Hg2Sn2P3Sb (C2)

This crystal was derived from Zn2Sn2P3Sb (C2) by replacing Zn by Hg.

Method
Structure relaxed by r2SCAN in the program VASP. Relaxed separately: the machine-learned potential MACE-MPA-0.

Computing times, on virtual CPUs of a shared AMD EPYC server
Method | k-points | One run
r2SCAN (VASP) | 8×8×8 | not given
r2SCAN (GPAW) | 8×8×8 | 17 min on 8 CPUs
HSE06 (VASP) | 4×4×4 | not given
MACE-MPA-0 | n/a | under 1 s on 1 CPU
One run is the wall time to compute the 8-atom cell from scratch, at fixed geometry with those k-points, plus any analysis of its bands, orbitals and charges, which differs between methods.

The formation energy's elemental references include orthorhombic P.

Properties
Method | Formation energy (eV/atom) | Volume per atom (Å³) | Bulk modulus (GPa)
r2SCAN | 0.030 | 27.60 | n/a
MACE-MPA-0 | 0.067 | 27.79 | 49

It has no band gap in r2SCAN.

Stability
At 0 K, MACE-MPA-0 finds no imaginary vibration in a supercell of 64 atoms. In r2SCAN it is unstable against its elements.

Structure
{"space_group": "C2 (No. 5)", "abc_angstrom": [13.361, 6.061, 6.094], "angles": [90, 116.51, 90], "sites": [["P", "2b", 0, 0.7655, 0.5], ["P", "4c", 0.251, 0.2747, 0.7429], ["Hg", "4c", 0.1348, 0.0011, 0.8589], ["Sn", "4c", 0.3708, 0.033, 0.6092], ["Sb", "2a", 0, 0.2586, 0]]}

Sn has 3 P at 2.54 to 2.57 and 1 Sb at 2.78 Å; Hg has 3 P at 2.56 to 2.61 and 1 Sb at 2.79 Å.